Computed properties of ZrNb3C2N2 (P4/mmm)

ZrNb3C2N2 was modelled from TiNb3C2N2 (P4/mmm; itself made from NbN by substitution) by replacing Ti by Zr.

How was it computed?
Structure relaxed by r2SCAN in our DFT code. Relaxed separately: PBEsol (our DFT code) and the machine-learned potential PET-OMat-S.

Computing times, on virtual CPUs of a shared AMD EPYC server
Method | k-points | One run
r2SCAN (our DFT code) | 8×8×8 | 37 s on 1 CPU
r2SCAN (VASP) | 8×8×8 | not given
PBEsol (our DFT code) | 8×8×8 | 29 s on 1 CPU
r2SCAN+SOC (our DFT code) | 8×8×8 | 79 s on 1 CPU
r2SCAN-L (VASP) | 8×8×8 | not given
HSE06 (our DFT code) | 7×7×7 | 65 s on 4 CPUs
PET-OMat-S | n/a | under 1 s on 1 CPU
One run is the wall time to compute the 8-atom cell from scratch, at fixed geometry with those k-points, plus any analysis of its bands, orbitals and charges, which differs between methods.

The formation energy's elemental references include diamond-cubic C. The density of states is a broadened average over interpolated bands, and can be 20% or more from the value at the Fermi level itself.

Where are the atoms?
data_ZrNb3C2N2
_symmetry_space_group_name_H-M 'P4/mmm'
_symmetry_Int_Tables_number 123
_cell_length_a 4.504
_cell_length_b 4.504
_cell_length_c 4.479
_cell_angle_alpha 90
_cell_angle_beta 90
_cell_angle_gamma 90
loop_
_atom_site_label
_atom_site_fract_x
_atom_site_fract_y
_atom_site_fract_z
C1 0 0.5 0.5
N1 0 0 0
N2 0.5 0.5 0
Zr1 0.5 0.5 0.5
Nb1 0 0.5 0
Nb2 0 0 0.5

What does the calculation predict?
Property | r2SCAN | PBEsol | PET-OMat-S
Formation energy (eV/atom) | −1.035 | −1.015 | −0.876
Volume per atom (Å³) | 11.36 | 11.11 | 11.57
Bulk modulus (GPa) | n/a | 306 | 271
Density of states at E_F (states/eV per atom) | 0.38 | 0.37 | n/a
Shear modulus (GPa) | n/a | 193 | 155
Debye temperature from elasticity (K) | n/a | 731 | 663

It has no band gap in r2SCAN, and the states at the Fermi level are mainly Nb d. It has none in HSE06 either.

What is known of its stability?
At 0 K, PBEsol finds no imaginary vibration at the zone centre, though PET-OMat-S finds it unstable, with imaginary vibration at the zone centre (down to 116i cm⁻¹).